Relaxed structures: Pt3Pd3Ge2Si

The amount of Ga in Pt3Pd3Ge2Si was varied, by putting it in place of one Si atom in cells of 54 and 36 atoms. In each cell the atoms and the lattice relaxed.

Pt3Pd3Ge2Si (P-6), relaxed in r2SCAN:
{"group": "P-6", "cell": {"a": 6.508, "c": 3.702}, "sites": [["Ge", "1b", 0, 0, 0.5], ["Ge", "1c", "1/3", "2/3", 0], ["Pd", "3k", 0.4102, 0.3881, 0.5], ["Pt", "3j", 0.2713, 0.0033, 0], ["Si", "1e", "2/3", "1/3", 0]]}

Pt3Pd3Ge2Si (P-6), relaxed in r2SCAN+SOC:
{"group": "P-6", "cell": {"a": 6.498, "c": 3.709}, "sites": [["Ge", "1b", 0, 0, 0.5], ["Ge", "1c", "1/3", "2/3", 0], ["Pd", "3k", 0.4111, 0.3887, 0.5], ["Pt", "3j", 0.2707, 0.0033, 0], ["Si", "1e", "2/3", "1/3", 0]]}

Pt3Pd3Ge2Si (P-6), relaxed in HSE06:
{"group": "P-6", "cell": {"a": 6.521, "c": 3.646}, "sites": [["Ge", "1b", 0, 0, 0.5], ["Ge", "1c", "1/3", "2/3", 0], ["Pd", "3k", 0.4057, 0.3904, 0.5], ["Pt", "3j", 0.2726, 0.005, 0], ["Si", "1e", "2/3", "1/3", 0]]}

Ga substituting for Si in Pt3Pd3Ge2Si (P-6), 16.7% Ga, relaxed in r2SCAN:
{"group": "R3", "cell": {"a": 11.315, "c": 22.091}, "sites": [["Ga", "3a", 0, 0, 0.001], ["Ge", "9b", 0.0008, 0.6673, 0.8334], ["Ge", "9b", 0.0016, 0.3366, 0.9164], ["Ge", "9b", 0.0023, 0.6684, 0.6664], ["Ge", "9b", 0.0034, 0.3347, 0.4168], ["Pd", "9b", 0.1834, 0.1175, 0.249], ["Pd", "9b", 0.1851, 0.1181, 0.4169], ["Pd", "9b", 0.1867, 0.1211, 0.7508], ["Pd", "9b", 0.1903, 0.1228, 0.5828], ["Pd", "9b", 0.198, 0.129, 0.9176], ["Pd", "9b", 0.2015, 0.1315, 0.0829], ["Pt", "9b", 0.0824, 0.5074, 0.6669], ["Pt", "9b", 0.0861, 0.2399, 0.6663], ["Pt", "9b", 0.087, 0.24, 0.8351], ["Pt", "9b", 0.0881, 0.241, 0.1647], ["Pt", "9b", 0.0891, 0.242, 0.5001], ["Pt", "9b", 0.0905, 0.5159, 0], ["Si", "3a", 0, 0, 0.1621], ["Si", "3a", 0, 0, 0.3332], ["Si", "3a", 0, 0, 0.5002], ["Si", "3a", 0, 0, 0.6669], ["Si", "3a", 0, 0, 0.8381]]}

Ga substituting for Si in Pt3Pd3Ge2Si (P-6), 16.7% Ga, relaxed in PBEsol:
{"group": "R3", "cell": {"a": 11.311, "c": 21.712}, "sites": [["Ga", "3a", 0, 0, 0.001], ["Ge", "9b", 0.0006, 0.6672, 0.8333], ["Ge", "9b", 0.0014, 0.3311, 0.2497], ["Ge", "9b", 0.0017, 0.6682, 0.6665], ["Ge", "9b", 0.0037, 0.3351, 0.4169], ["Pd", "9b", 0.185, 0.1187, 0.2489], ["Pd", "9b", 0.1874, 0.1197, 0.4172], ["Pd", "9b", 0.1885, 0.1222, 0.7508], ["Pd", "9b", 0.194, 0.1254, 0.5827], ["Pd", "9b", 0.1993, 0.1293, 0.9177], ["Pd", "9b", 0.2013, 0.7377, 0.7494], ["Pt", "9b", 0.0827, 0.5079, 0.667], ["Pt", "9b", 0.0859, 0.2392, 0.666], ["Pt", "9b", 0.0872, 0.2397, 0.835], ["Pt", "9b", 0.088, 0.2405, 0.1645], ["Pt", "9b", 0.0888, 0.2415, 0.5004], ["Pt", "9b", 0.0912, 0.5159, 0.0002], ["Si", "3a", 0, 0, 0.1614], ["Si", "3a", 0, 0, 0.3335], ["Si", "3a", 0, 0, 0.5006], ["Si", "3a", 0, 0, 0.6663], ["Si", "3a", 0, 0, 0.8385]]}

Ga substituting for Si in Pt3Pd3Ge2Si (P-6), 25% Ga, relaxed in r2SCAN:
{"group": "P-6", "cell": {"a": 6.535, "c": 14.739}, "sites": [["Ga", "1e", "2/3", "1/3", 0], ["Ge", "1c", "1/3", "2/3", 0], ["Ge", "1d", "1/3", "2/3", 0.5], ["Ge", "2g", 0, 0, 0.1262], ["Ge", "2g", 0, 0, 0.3754], ["Ge", "2h", "1/3", "2/3", 0.2501], ["Pd", "6l", 0.4065, 0.3911, 0.1265], ["Pd", "6l", 0.4109, 0.3871, 0.3754], ["Pt", "3j", 0.0103, 0.2684, 0], ["Pt", "3k", 0.2721, 0.0025, 0.5], ["Pt", "6l", 0.2728, 0.0042, 0.2508], ["Si", "1f", "2/3", "1/3", 0.5], ["Si", "2i", "2/3", "1/3", 0.247]]}

Ga substituting for Si in Pt3Pd3Ge2Si (P-6), 25% Ga, relaxed in PBEsol:
{"group": "P-6", "cell": {"a": 6.547, "c": 14.415}, "sites": [["Ga", "1e", "2/3", "1/3", 0], ["Ge", "1c", "1/3", "2/3", 0], ["Ge", "1d", "1/3", "2/3", 0.5], ["Ge", "2g", 0, 0, 0.1264], ["Ge", "2g", 0, 0, 0.3754], ["Ge", "2h", "1/3", "2/3", 0.2501], ["Pd", "6l", 0.4025, 0.3911, 0.1266], ["Pd", "6l", 0.4067, 0.3873, 0.3755], ["Pt", "3j", 0.0089, 0.269, 0], ["Pt", "3k", 0.2734, 0.003, 0.5], ["Pt", "6l", 0.2744, 0.0048, 0.2509], ["Si", "1f", "2/3", "1/3", 0.5], ["Si", "2i", "2/3", "1/3", 0.2465]]}

Ga substituting for Si in Pt3Pd3Ge2Si (P-6), 25% Ga, relaxed in r2SCAN+SOC:
{"group": "P-6", "cell": {"a": 6.52, "c": 14.796}, "sites": [["Ga", "1e", "2/3", "1/3", 0], ["Ge", "1c", "1/3", "2/3", 0], ["Ge", "1d", "1/3", "2/3", 0.5], ["Ge", "2g", 0, 0, 0.1263], ["Ge", "2g", 0, 0, 0.3754], ["Ge", "2h", "1/3", "2/3", 0.2496], ["Pd", "6l", 0.408, 0.3917, 0.1265], ["Pd", "6l", 0.4124, 0.3878, 0.3754], ["Pt", "3j", 0.0105, 0.2676, 0], ["Pt", "3k", 0.2711, 0.0025, 0.5], ["Pt", "6l", 0.2718, 0.004, 0.2508], ["Si", "1f", "2/3", "1/3", 0.5], ["Si", "2i", "2/3", "1/3", 0.2472]]}

Ga substituting for Si in Pt3Pd3Ge2Si (P-6), 25% Ga, relaxed in HSE06:
{"group": "P-6", "cell": {"a": 6.552, "c": 14.512}, "sites": [["Ga", "1e", "2/3", "1/3", 0], ["Ge", "1c", "1/3", "2/3", 0], ["Ge", "1d", "1/3", "2/3", 0.5], ["Ge", "2g", 0, 0, 0.1263], ["Ge", "2g", 0, 0, 0.3755], ["Ge", "2h", "1/3", "2/3", 0.2502], ["Pd", "6l", 0.4028, 0.3928, 0.1267], ["Pd", "6l", 0.4058, 0.3896, 0.3755], ["Pt", "3j", 0.0095, 0.2686, 0], ["Pt", "3k", 0.2738, 0.0045, 0.5], ["Pt", "6l", 0.2744, 0.0059, 0.251], ["Si", "1f", "2/3", "1/3", 0.5], ["Si", "2i", "2/3", "1/3", 0.2466]]}
